Computed properties of Ca4H2F2BrCl3 (Fmm2)

Ca4H2F2BrCl3 was built from Ba2HFBr2 (P-4m2) by replacing Ba by Ca, then replacing 75% of the Br by Cl in an ordered pattern.

The geometry is from r2SCAN+D3(BJ) (our DFT code, 500 eV cutoff) under symmetry constraints. Values from the hybrid HSE06+D3(BJ) (our DFT code) and rVV10 (our DFT code) follow a separate relaxation.

Computing times, on virtual CPUs of a shared AMD EPYC server
Method | k-points | One run
r2SCAN+D3(BJ) (our DFT code) | 5×5×5 | 67 s on 1 CPU
rVV10 (our DFT code) | 5×5×5 | 43 s on 1 CPU
r2SCAN+D3(BJ) (GPAW) | 5×5×5 | not given
HSE06+D3(BJ) (our DFT code) | 3×3×3 | 95 s on 1 CPU
One run is the wall time to compute the 12-atom cell from scratch, at fixed geometry with those k-points, plus any analysis of its bands, orbitals and charges, which differs between methods. Semilocal runs correct the energies, forces and stresses of HSE06+D3(BJ) (our DFT code) for a coarse k-mesh, and a single run's time leaves them out.

The formation energy's elemental references include the Br2 molecule. HSE06+D3(BJ) (our DFT code): In tests on layered crystals, this functional made a layer's own lattice about 1% too small, and put the layers about 3% too close. The HSE06+D3(BJ) k-mesh is coarse, which can put its gap about 0.05 eV off.

data_Ca4H2F2BrCl3
_symmetry_space_group_name_H-M 'Fmm2'
_symmetry_Int_Tables_number 42
_cell_length_a 7.658
_cell_length_b 7.671
_cell_length_c 14.124
_cell_angle_alpha 90
_cell_angle_beta 90
_cell_angle_gamma 90
loop_
_atom_site_label
_atom_site_fract_x
_atom_site_fract_y
_atom_site_fract_z
H1 0 0.2507 0.2495
F1 0.2506 0 0.2491
Cl1 0.25 0.25 0.0799
Cl2 0 0 0.4225
Br1 0 0 0.9298
Ca1 0.25 0.25 0.3403
Ca2 0 0 0.6537
Ca3 0 0 0.1566

Property | Method and value
Band gap (eV) | r2SCAN+D3(BJ) gives 4.82, HSE06+D3(BJ) gives 5.52, rVV10 gives 4.21
Formation energy (eV/atom) | r2SCAN+D3(BJ) gives −2.649, HSE06+D3(BJ) gives −2.577, rVV10 gives −2.509
Volume per atom (Å³) | r2SCAN+D3(BJ) gives 17.28, HSE06+D3(BJ) gives 16.87, rVV10 gives 17.72
Bulk modulus (GPa) | r2SCAN+D3(BJ) gives 45, HSE06+D3(BJ) gives 50, rVV10 gives 43

In r2SCAN+D3(BJ) the gap is indirect; the valence edge is mainly H s and Cl p; the conduction edge is mainly Ca d.

At 0 K, rVV10 finds no imaginary vibration at the zone centre. Its r2SCAN+D3(BJ) energy of mixing from Ca2HFBr2 and Ca2HFCl2 in the P-4m2 structure is +7 meV/atom.